Computed properties of Sc3In3AlN7 (R3m)

The starting structure is that of ScN (Fm-3m), with 3/7 of the Sc replaced by In and 1/7 of the Sc replaced by Al in one ordered arrangement.

We optimised the atoms and lattice with plane-wave r2SCAN in our DFT code, keeping the symmetry. We then ran G0W0@r2SCAN (VASP) on the result.

Computing times, on virtual CPUs of a shared AMD EPYC server
Method | k-points | One run
r2SCAN (our DFT code) | 9×9×9 | 3.1 min on 1 CPU
r2SCAN+rVV10 (our DFT code) | 9×9×9 | 2 min on 1 CPU
mBEEF (VASP) | 9×9×9 | not given
r2SCAN0 (our DFT code) | 5×5×5 | 2.7 min on 4 CPUs
HSE06 (our DFT code) | 5×5×5 | 1.7 min on 2 CPUs
G0W0@r2SCAN (VASP) | 4×4×4 | not given
One run is the wall time to compute the 14-atom cell from scratch, at fixed geometry with those k-points, plus any analysis of its bands, orbitals and charges, which differs between methods. Semilocal runs correct the energies, forces and stresses of HSE06 (our DFT code) for a coarse k-mesh, and a single run's time leaves them out.

The G0W0@r2SCAN gap is rough, as its basis and k-mesh aren't fully converged. For the thermal conductivity, force constants were fitted to randomly displaced supercells, with k-meshes of their own, for the phonons' Boltzmann equation with three-phonon, four-phonon and isotope scattering. The crystal is perfect, ordered and at its 0 K volume, and conduction and scattering by electrons are left out. With r2SCAN or PBEsol, half of about 90 measured crystals came within a fifth and nine in ten within a factor of 2, not counting the softest and most anharmonic, for which no value is given. Heat that tunnels between modes is added, by Wigner's formula. A random alloy can conduct several times less than an ordered one, and tens of times less if its masses differ widely. A learned potential lacks long-range dipole forces, and is typically 10 to 25% from DFT.

The crystal is trigonal (R3m). Its primitive cell in POSCAR format:
Sc3In3AlN7
1.0
-3.1972 0 0
1.5986 -2.7689 0
1.5986 0.923 18.1534
N Al Sc In
7 1 3 3
Direct
0.2927 0.6464 0.9391
0.8571 0.9285 0.7856
0.4299 0.2149 0.6448
0.0027 0.5014 0.5041
0.5683 0.7841 0.3524
0.1425 0.0713 0.2138
0.7068 0.3534 0.0602
0.9998 0.9999 0.9997
0.1443 0.5722 0.7165
0.7154 0.8577 0.5731
0.8554 0.4277 0.2831
0.5742 0.2871 0.8613
0.2855 0.1428 0.4283
0.4254 0.7127 0.138

Method | Band gap (eV) | Formation energy (eV/atom) | Volume per atom (Å³) | Mean lattice thermal conductivity at 300 K (W/(m K))
r2SCAN | 1.52 | −1.035 | 11.48 | 6.19
G0W0@r2SCAN | 2.17 | n/a | n/a | n/a

In r2SCAN the gap is indirect; the valence edge is mainly N p; the conduction edge is mainly Sc d. r2SCAN0 typically makes a semiconductor's gap 0.7 eV too wide. The hybrid r2SCAN0 in our DFT code disagrees on the band gap, giving 3.24 eV.

At 0 K, r2SCAN finds no imaginary vibration at the zone centre.